Relaxed structures: MgLa2TiO6

A uniaxial stress strained MgLa2TiO6 along [100]. Positive strain is tensile. The atoms and the rest of the lattice relaxed, so that the only stress is the imposed one.

MgLa2TiO6 (P21/c), -1.6% uniaxial strain along [100], relaxed in PBEsol (VASP):
{"group": "P2_1/c", "cell": {"a": 5.436, "b": 5.605, "c": 9.551, "beta": 124.6}, "sites": [["La", "4e", 0.2592, 0.0408, 0.2496], ["Mg", "2c", 0, 0, 0.5], ["O", "4e", 0.1793, 0.0203, 0.7571], ["O", "4e", 0.2563, 0.7029, 0.5407], ["O", "4e", 0.3404, 0.2167, 0.5432], ["Ti", "2b", 0.5, 0, 0]]}

MgLa2TiO6 (P21/c), -0.8% uniaxial strain along [100], relaxed in PBEsol (VASP):
{"group": "P2_1/c", "cell": {"a": 5.48, "b": 5.589, "c": 9.559, "beta": 124.89}, "sites": [["La", "4e", 0.2581, 0.0388, 0.2495], ["Mg", "2c", 0, 0, 0.5], ["O", "4e", 0.1778, 0.02, 0.757], ["O", "4e", 0.2592, 0.7043, 0.5413], ["O", "4e", 0.3396, 0.2175, 0.5437], ["Ti", "2b", 0.5, 0, 0]]}

MgLa2TiO6 (P21/c), +0.8% uniaxial strain along [100], relaxed in PBEsol (VASP):
{"group": "P2_1/c", "cell": {"a": 5.568, "b": 5.558, "c": 9.576, "beta": 125.44}, "sites": [["La", "4e", 0.2563, 0.0351, 0.2493], ["Mg", "2c", 0, 0, 0.5], ["O", "4e", 0.1747, 0.0195, 0.7568], ["O", "4e", 0.265, 0.7071, 0.5426], ["O", "4e", 0.3383, 0.2193, 0.5446], ["Ti", "2b", 0.5, 0, 0]]}

MgLa2TiO6 (P21/c), +1.6% uniaxial strain along [100], relaxed in PBEsol (VASP):
{"group": "P2_1/c", "cell": {"a": 5.612, "b": 5.543, "c": 9.585, "beta": 125.72}, "sites": [["La", "4e", 0.2555, 0.0333, 0.2493], ["Mg", "2c", 0, 0, 0.5], ["O", "4e", 0.1734, 0.0192, 0.7567], ["O", "4e", 0.2677, 0.7084, 0.5433], ["O", "4e", 0.3378, 0.2201, 0.545], ["Ti", "2b", 0.5, 0, 0]]}

MgLa2TiO6 (P21/c), +1.6% uniaxial strain along [100], other dimensions held, relaxed in PBEsol (VASP):
{"group": "P2_1/c", "cell": {"a": 5.612, "b": 5.574, "c": 9.618, "beta": 125.6}, "sites": [["La", "4e", 0.2561, 0.0355, 0.2493], ["Mg", "2c", 0, 0, 0.5], ["O", "4e", 0.1736, 0.0206, 0.7572], ["O", "4e", 0.2663, 0.7065, 0.5433], ["O", "4e", 0.3399, 0.2192, 0.5453], ["Ti", "2b", 0.5, 0, 0]]}
